Sc3Ni2Ag (P4/mmm)

Sc3Ni2Ag was modelled from Sc3Pd2Cu (P4/mmm) by replacing Cu by Ag, then replacing Pd by Ni.

Method
We optimised the atoms and lattice with plane-wave r2SCAN in VASP, keeping the symmetry. We then ran the hybrid HSE06 (VASP) on the result. For comparison we relaxed it with PBEsol (VASP) and the machine-learned potential MACE-MPA-0.

Computing times, on virtual CPUs of a shared Intel Xeon server
Method | k-points | One run
r2SCAN (VASP) | 12×12×4 | not given
PBEsol (VASP) | 12×12×4 | not given
mBEEF (VASP) | 12×12×4 | not given
HSE06 (VASP) | 10×10×4 | not given
MACE-MPA-0 | n/a | under 1 s on 1 CPU
PBEsol+DMFT (w2dynamics) | 14×14×4 | 5.1 min on 8 CPUs
One run is the wall time to compute the 6-atom cell from scratch, at fixed geometry with those k-points, plus any analysis of its bands, orbitals and charges, which differs between methods. HSE06 (VASP) takes its exact exchange from every second k-point along each axis. DMFT's k-points and times are for primitive cells, which can have fewer atoms, and one run covers its bands and all the iterations of its loop.

The properties listed below are for a state with no moment on Ni. HSE06 tends to make a metal's bands too wide and its moments too large, so a GGA is often nearer to measurement. The density of states is a broadened average over interpolated bands, and can be 20% or more from the value at the Fermi level itself.

Properties
Formation energy (eV/atom): r2SCAN gives −0.423, PBEsol gives −0.436, MACE-MPA-0 gives −0.431
Volume per atom (Å³): r2SCAN gives 17.04, PBEsol gives 16.58, MACE-MPA-0 gives 17.38
Bulk modulus (GPa): r2SCAN gives 104, PBEsol gives 108, MACE-MPA-0 gives 94
Density of states at E_F (states/eV per atom): r2SCAN gives 0.66, HSE06 gives 0.46, PBEsol gives 0.72
Shear modulus (GPa): r2SCAN gives 40, PBEsol gives 42, MACE-MPA-0 gives 41
Debye temperature from elasticity (K): r2SCAN gives 341, PBEsol gives 345, MACE-MPA-0 gives 342
Highest phonon at Γ (cm⁻¹): PBEsol gives 263, MACE-MPA-0 gives 223

It has no band gap in r2SCAN, and the states at the Fermi level are mainly Sc d and Ni d. It has none in HSE06 either. Dynamical mean-field theory (PBEsol+DMFT in w2dynamics; U = 8.5 eV and J = 0.93 eV on Ni d) describes the paramagnet at 600 K. Such results depend on U and J. The paramagnet is a Fermi liquid. It has a mass enhancement of 1.1 and no large unscreened d moment.

Stability
At 0 K, PBEsol finds no imaginary vibration at the zone centre.

Structure
The crystal is tetragonal (P4/mmm). Its primitive cell in POSCAR format:
Sc3Ni2Ag
1.0
3.1928 0 0
0 3.1928 0
0 0 10.0314
Sc Ag Ni
3 1 2
Direct
0 0 0
0 0 0.3078
0 0 0.6922
0.5 0.5 0.5
0.5 0.5 0.156
0.5 0.5 0.844